Relaxed structures: CdZn2Se3

In CdZn2Se3, one Se atom in 12 (next to 4 Zn) was replaced by Cl, Te or Bi. All runs used one cell of 24 atoms, in which the atoms and the lattice relaxed.

Cl substituting for Se (next to 4 Zn) in CdZn2Se3 (P3m1), 1 in 12, relaxed in PBE (GPAW):
{"group": "P3m1", "cell": {"a": 8.367, "c": 10.298}, "sites": [["Cd", "1b", "1/3", "2/3", 0.6678], ["Cd", "3d", 0.3348, 0.1674, 0.6726], ["Cl", "1a", 0, 0, 0.2459], ["Se", "1b", "1/3", "2/3", 0.9286], ["Se", "1c", "2/3", "1/3", 0.569], ["Se", "3d", 0.1651, 0.3302, 0.5672], ["Se", "3d", 0.3341, 0.167, 0.9331], ["Se", "3d", 0.5014, 0.0029, 0.2479], ["Zn", "1a", 0, 0, 0.9931], ["Zn", "1c", "2/3", "1/3", 0.3295], ["Zn", "3d", 0.0032, 0.5016, 0.0045], ["Zn", "3d", 0.178, 0.356, 0.33]]}

Te substituting for Se (next to 4 Zn) in CdZn2Se3 (P3m1), 1 in 12, relaxed in PBE (GPAW):
{"group": "P3m1", "cell": {"a": 8.357, "c": 10.292}, "sites": [["Cd", "1b", "1/3", "2/3", 0.6781], ["Cd", "3d", 0.3345, 0.1673, 0.6675], ["Se", "1b", "1/3", "2/3", 0.9355], ["Se", "1c", "2/3", "1/3", 0.5645], ["Se", "3d", 0.1687, 0.3374, 0.5701], ["Se", "3d", 0.3361, 0.168, 0.9271], ["Se", "3d", 0.5003, 0.0005, 0.2494], ["Te", "1a", 0, 0, 0.2497], ["Zn", "1a", 0, 0, 0.9946], ["Zn", "1c", "2/3", "1/3", 0.3252], ["Zn", "3d", 0.1733, 0.3467, 0.3295], ["Zn", "3d", 0.5004, 0.0008, 0.0072]]}

Bi substituting for Se (next to 4 Zn) in CdZn2Se3 (P3m1), 1 in 12, spin-polarized, relaxed in PBE (GPAW):
{"group": "P3m1", "cell": {"a": 8.346, "c": 10.402}, "sites": [["Bi", "1a", 0, 0, 0.2464], ["Cd", "1b", "1/3", "2/3", 0.6865], ["Cd", "3d", 0.3365, 0.1683, 0.6663], ["Se", "1b", "1/3", "2/3", 0.9397], ["Se", "1c", "2/3", "1/3", 0.5604], ["Se", "3d", 0.1705, 0.3411, 0.5724], ["Se", "3d", 0.3382, 0.1691, 0.923], ["Se", "3d", 0.5005, 0.0011, 0.2477], ["Zn", "1a", 0, 0, 0.9926], ["Zn", "1c", "2/3", "1/3", 0.3242], ["Zn", "3d", 0.1759, 0.3518, 0.3351], ["Zn", "3d", 0.5017, 0.0034, 0.0056]]}
